Relaxed structures: Cu2GaAlO4

In Cu2GaAlO4, every Al atom was replaced by Sc or In. Each began in the structure of Cu2GaAlO4, and the atoms and the lattice relaxed within its symmetry.

Cu2GaAlO4 (P-3m1), relaxed in vdW-DF-cx (SIESTA):
{"group": "P-3m1", "cell": {"a": 2.923, "c": 11.471}, "sites": [["Al", "1b", 0, 0, 0.5], ["Cu", "2d", "1/3", "2/3", 0.2536], ["Ga", "1a", 0, 0, 0], ["O", "2d", "1/3", "2/3", 0.0913], ["O", "2d", "1/3", "2/3", 0.4164]]}

Cu2GaScO4 (P-3m1), relaxed in vdW-DF-cx (SIESTA):
{"group": "P-3m1", "cell": {"a": 3.096, "c": 11.498}, "sites": [["Cu", "2d", "1/3", "2/3", 0.2472], ["Ga", "1a", 0, 0, 0], ["O", "2d", "1/3", "2/3", 0.0858], ["O", "2d", "1/3", "2/3", 0.4075], ["Sc", "1b", 0, 0, 0.5]]}

Cu2GaInO4 (P-3m1), relaxed in vdW-DF-cx (SIESTA):
{"group": "P-3m1", "cell": {"a": 3.155, "c": 11.661}, "sites": [["Cu", "2d", "1/3", "2/3", 0.2415], ["Ga", "1a", 0, 0, 0], ["In", "1b", 0, 0, 0.5], ["O", "2d", "1/3", "2/3", 0.0827], ["O", "2d", "1/3", "2/3", 0.4002]]}

Cu2GaScO4 (P-3m1), held on the lattice of Cu2GaAlO4, relaxed in vdW-DF-cx (SIESTA):
{"group": "P-3m1", "cell": {"a": 2.923, "c": 11.471}, "sites": [["Cu", "2d", "1/3", "2/3", 0.2465], ["Ga", "1a", 0, 0, 0], ["O", "2d", "1/3", "2/3", 0.0881], ["O", "2d", "1/3", "2/3", 0.4037], ["Sc", "1b", 0, 0, 0.5]]}
